Relaxed structures: BaTiO3

One point defect at a time was put into BaTiO3: O vacancy (next to 2 Ti); O interstitial; H interstitial. The perfect cell has 30 atoms. Its lattice was held, and the atoms relaxed.

A neutral O vacancy (next to 2 Ti) in BaTiO3 (Pm), 30-atom cell, spin-polarized, relaxed in PBEsol (VASP) (doubtful: the cells may differ in a second way, such as a distortion that only some of them made, so their differences needn't come from the stated change):
29
Lattice="-3.9593 3.9593 4.037 -3.9593 -3.9593 4.037 3.9593 0 8.0739" pbc="T T T"
Ba -0.004 0 0.161
Ti -1.967 -1.98 2.211
O -1.916 0.034 2.159
Ti -2.121 1.98 2.225
O -1.921 1.98 4.111
O -2.023 -1.98 4.176
Ba -3.964 0 4.198
Ba 0.004 -0.01 4.221
O 0.008 -1.98 6.172
O -5.876 -0.034 6.196
O -2.042 -0.031 6.193
O 1.979 -0.002 6.203
O -3.957 1.98 6.195
O -0.014 1.98 6.223
Ti -1.838 -1.98 6.253
Ti -1.985 1.98 6.279
O -2.044 -1.98 8.141
O -1.983 1.98 8.195
Ba -3.956 0.01 8.258
Ba 0.002 -0.002 8.254
O 0.008 -1.98 10.208
O -6.001 0.031 10.23
O -1.98 0.002 10.24
O -0.008 1.98 10.212
Ti -1.983 -1.98 10.316
Ti -1.979 1.98 10.3
O -1.976 1.98 12.236
O -1.936 -1.98 12.256
Ba -3.958 0.002 12.291

A neutral O interstitial in BaTiO3 (Pm), 30-atom cell, relaxed in PBEsol (VASP):
31
Lattice="-3.9593 3.9593 4.037 -3.9593 -3.9593 4.037 3.9593 0 8.0739" pbc="T T T"
O -1.193 0 2.168
O -1.909 -1.943 4.063
O -1.909 1.943 4.063
Ba -3.932 0 4.311
Ba 0.121 0 4.35
O -3.85 -1.837 6.179
O -5.878 0 6.177
O -1.859 0 6.167
O 1.978 0 6.212
O -3.85 1.837 6.179
Ti -5.848 -1.96 6.264
Ti -1.943 -1.98 6.312
Ti -5.848 1.96 6.264
Ti -1.943 1.98 6.312
Ba -7.761 0 8.127
Ba -0.029 0 8.134
O -1.928 -1.98 8.169
O -1.928 1.98 8.169
Ba -3.885 0 8.301
O 0 -2.11 10.215
O -3.906 -1.944 10.229
O -5.93 0 10.19
O 1.352 0 10.228
O -3.906 1.944 10.229
O 0 2.11 10.215
O -1.881 0 10.269
Ti -1.882 -1.985 10.362
Ti -1.882 1.985 10.362
O -1.921 -2.029 12.256
Ba -3.915 0 12.269
O -1.921 2.029 12.256

A neutral H interstitial in BaTiO3 (Pm), 30-atom cell, relaxed in PBEsol (VASP) (doubtful: the cells may differ in a second way, such as a distortion that only some of them made, so their differences needn't come from the stated change):
31
Lattice="-3.9593 3.9593 4.037 -3.9593 -3.9593 4.037 3.9593 0 8.0739" pbc="T T T"
O -1.952 0 2.152
H -0.972 0 2.212
O -1.952 -1.998 4.153
Ba -3.9 0 4.194
O -1.952 1.998 4.153
Ba 0.086 0 4.356
O -3.959 -2.068 6.2
Ti -1.971 -2 6.24
O 0.032 -1.975 6.215
Ti -5.92 -1.883 6.222
O -5.879 0 6.191
O -1.999 0 6.198
O 2.036 0 6.219
Ti -5.92 1.883 6.222
Ti -1.971 2 6.24
O 0.032 1.975 6.215
O -3.959 2.068 6.2
Ba -7.855 0 8.125
O -1.956 -1.981 8.209
Ba 0.012 0 8.214
O -1.956 1.981 8.209
Ba -3.906 0 8.262
O 0.063 -1.965 10.23
O -5.899 0 10.243
O -1.939 0 10.241
O 0.063 1.965 10.23
Ti -1.953 -1.964 10.285
Ti -1.953 1.964 10.285
O -1.936 -1.962 12.249
Ba -3.959 0 12.238
O -1.936 1.962 12.249
